Relaxed structures: BTe

In BTe, every B atom was replaced by Al or In. Each began in the structure of BTe, and the atoms and the lattice relaxed within its symmetry.

BTe (P-3m1), relaxed in rVV10 (VASP):
{"group": "P-3m1", "cell": {"a": 3.623, "c": 7.566}, "sites": [["B", "2c", 0, 0, 0.1107], ["Te", "2d", "1/3", "2/3", 0.7515]]}

BTe (P-3m1), relaxed in LDA (GPAW):
{"group": "P-3m1", "cell": {"a": 3.517, "c": 7.526}, "sites": [["B", "2c", 0, 0, 0.1105], ["Te", "2d", "1/3", "2/3", 0.2452]]}

AlTe (P-3m1), relaxed in HSE06+D3 (VASP):
{"group": "P-3m1", "cell": {"a": 4.089, "c": 8.792}, "sites": [["Al", "2c", 0, 0, 0.1447], ["Te", "2d", "1/3", "2/3", 0.2866]]}

AlTe (P-3m1), relaxed in rVV10 (VASP):
{"group": "P-3m1", "cell": {"a": 4.179, "c": 8.526}, "sites": [["Al", "2c", 0, 0, 0.15], ["Te", "2d", "1/3", "2/3", 0.7013]]}

AlTe (P-3m1), relaxed in r2SCAN+D3(BJ) (our DFT code):
{"group": "P-3m1", "cell": {"a": 4.098, "c": 8.637}, "sites": [["Al", "2c", 0, 0, 0.1472], ["Te", "2d", "1/3", "2/3", 0.7083]]}

AlTe (P-3m1), relaxed in LDA (GPAW):
{"group": "P-3m1", "cell": {"a": 4.054, "c": 8.366}, "sites": [["Al", "2c", 0, 0, 0.1512], ["Te", "2d", "1/3", "2/3", 0.302]]}

InTe (P-3m1), relaxed in HSE06+D3 (VASP) (doubtful: two programs disagree under rVV10):
{"group": "P-3m1", "cell": {"a": 4.34, "c": 8.873}, "sites": [["In", "2c", 0, 0, 0.1568], ["Te", "2d", "1/3", "2/3", 0.3088]]}

InTe (P-3m1), relaxed in rVV10 (VASP) (doubtful: two programs disagree under rVV10):
{"group": "P-3m1", "cell": {"a": 4.459, "c": 8.602}, "sites": [["In", "2c", 0, 0, 0.1647], ["Te", "2d", "1/3", "2/3", 0.6759]]}

InTe (P-3m1), relaxed in r2SCAN+D3(BJ) (our DFT code) (doubtful: two programs disagree under rVV10):
{"group": "P-3m1", "cell": {"a": 4.339, "c": 8.811}, "sites": [["In", "2c", 0, 0, 0.1576], ["Te", "2d", "1/3", "2/3", 0.3119]]}

InTe (P-3m1), relaxed in LDA (GPAW):
{"group": "P-3m1", "cell": {"a": 4.297, "c": 8.248}, "sites": [["In", "2c", 0, 0, 0.1654], ["Te", "2d", "1/3", "2/3", 0.3275]]}
